Crystal record: Ca2MgAg3 (P-3m1)

The starting structure is a calculated one from the Alexandria database (agm005683135).

r2SCAN: meta-GGA DFT, gave the structure
HSE06: hybrid DFT, at the r2SCAN geometry
PBEsol: plane-wave DFT, relaxed for itself
PET-OMAD-S: machine-learned potential, relaxed for itself

Computing times, on virtual CPUs of a shared Intel Xeon server
Method | k-points | One run
r2SCAN | 7×7×3 | 62 s on 1 CPU
PBEsol | 7×7×3 | 33 s on 1 CPU
r2SCAN+rVV10 | 7×7×3 | 43 s on 1 CPU
HSE06 | 7×7×3 | 61 s on 8 CPUs
HSEsol | 7×7×3 | 55 s on 8 CPUs
PET-OMAD-S | n/a | under 1 s on 1 CPU
One run is the wall time to compute the 12-atom cell from scratch, at fixed geometry with those k-points, plus any analysis of its bands, orbitals and charges, which differs between methods.

HSE06 tends to make a metal's bands too wide and its moments too large, so a GGA is often nearer to measurement. The density of states is a broadened average over interpolated bands, and can be 20% or more from the value at the Fermi level itself.

The crystal is trigonal, P-3m1 (No. 164), with a = 5.075 Å, c = 12.268 Å. Its sites are Mg 2d (2/3, 1/3, 0.3361); Ca 1a (0, 0, 0), 1b (0, 0, 1/2), 2d (1/3, 2/3, 0.1788); Ag 2c (0, 0, 0.2560), 2d (1/3, 2/3, 0.4269), 2d (2/3, 1/3, 0.0964).

At 0 K, PBEsol finds no imaginary vibration at the zone centre, though PET-OMAD-S finds a vibration that is very soft or unstable.

Property | r2SCAN | HSE06 | PBEsol | PET-OMAD-S
Formation energy (eV/atom) | −0.236 | n/a | −0.254 | −0.250
Volume per atom (Å³) | 22.81 | n/a | 22.07 | 22.05
Bulk modulus (GPa) | n/a | n/a | 49 | 45
Density of states within 0.4 eV of E_F (states/eV per atom) | 0.48 | 0.43 | 0.51 | n/a
Shear modulus (GPa) | n/a | n/a | 14 | 14
Debye temperature from elasticity (K) | n/a | n/a | 191 | 192
Highest phonon at Γ (cm⁻¹) | n/a | n/a | 216 | 213

It has no band gap in r2SCAN. It has none in HSE06 or HSEsol either.